Trigonal GaAlWO6 from first principles

GaAlWO6 was built from InAlWO6 (P-31c) by replacing In by Ga.

Structure relaxed by r2SCAN in our DFT code. Also run on that structure: the hybrid HSE06 (our DFT code). Relaxed separately: PBEsol (our DFT code) and the machine-learned potential MACE-MPA-0.

Computing times, on virtual CPUs of a shared AMD EPYC server
Method | k-points | One run
r2SCAN (our DFT code) | 5×5×2 | 28 s on 1 CPU
PBEsol (our DFT code) | 5×5×2 | 17 s on 1 CPU
r2SCAN+D3(BJ) (our DFT code) | 5×5×2 | 18 s on 1 CPU
HSE06 (our DFT code) | 3×3×1 | 24 s on 1 CPU
HISS (our DFT code) | 3×3×1 | 27 s on 1 CPU
HSE06+BSE (VASP) | 6×6×3 | not given
MACE-MPA-0 | n/a | under 1 s on 1 CPU
One run is the wall time to compute the 18-atom cell from scratch, at fixed geometry with those k-points, plus any analysis of its bands, orbitals and charges, which differs between methods. The time of a method with +BSE in its name includes its semilocal bands and screening, but not the run whose gap it borrows.

Spin-orbit coupling is left out of the properties listed below, though the crystal holds W.

data_GaAlWO6
_symmetry_space_group_name_H-M 'P-31c'
_symmetry_Int_Tables_number 163
_cell_length_a 4.876
_cell_length_b 4.876
_cell_length_c 8.647
_cell_angle_alpha 90
_cell_angle_beta 90
_cell_angle_gamma 120
loop_
_atom_site_label
_atom_site_fract_x
_atom_site_fract_y
_atom_site_fract_z
O1 0.0024 0.3435 0.1309
Al1 0.3333 0.6667 0.25
Ga1 0 0 0
W1 0.6667 0.3333 0.25

Al has 6 O at 1.90 Å; Ga has 6 O at 2.02 Å; W has 6 O at 1.91 Å.

Band gap (eV): r2SCAN gives 2.75, HSE06 gives 3.74, PBEsol gives 2.29
Formation energy (eV/atom): r2SCAN gives −2.429, PBEsol gives −2.282
Volume per atom (Å³): r2SCAN gives 9.89, PBEsol gives 9.92, MACE-MPA-0 gives 10.40
Mean static permittivity: r2SCAN gives 31.8, PBEsol gives 31.3
Bulk modulus (GPa): PBEsol gives 202, MACE-MPA-0 gives 183
Harmonic-mean electron mass (m_e): r2SCAN gives 1.152, PBEsol gives 1.053
Harmonic-mean hole mass (m_e): r2SCAN gives 1.33, PBEsol gives 1.28
Mean electronic permittivity: r2SCAN gives 4.81, PBEsol gives 5.31
Shear modulus (GPa): PBEsol gives 100, MACE-MPA-0 gives 87

In r2SCAN the gap is indirect; the valence edge is mainly O p. Excitons were added by the Bethe-Salpeter equation (HSE06+BSE, in VASP), on r2SCAN bands moved rigidly to the gap of HSE06. In tests, such excitons' binding energies lay 10 to 90% above those of published calculations. The ions are held still. In a polar crystal their screening weakens the real binding, at times severalfold if it is well under 1 eV. The equation's k-mesh and limited bands can put its refractive index 5% off, or 10% near the absorption edge. HSE06's gap is often 1 to 3 eV too narrow in a wide-gap crystal, and about 1 eV in a thin film, which puts the excitons too low by as much, and an index up to 15% too high. In HSE06+BSE, the lowest direct exciton's binding energy is 0.82 eV, the lowest bright exciton's energy is 3.61 eV and the mean refractive index at 589 nm is 2.32. The binding energy counts from the smallest direct gap, and that exciton is dark or weak.

At 0 K, r2SCAN finds no imaginary vibration at the zone centre.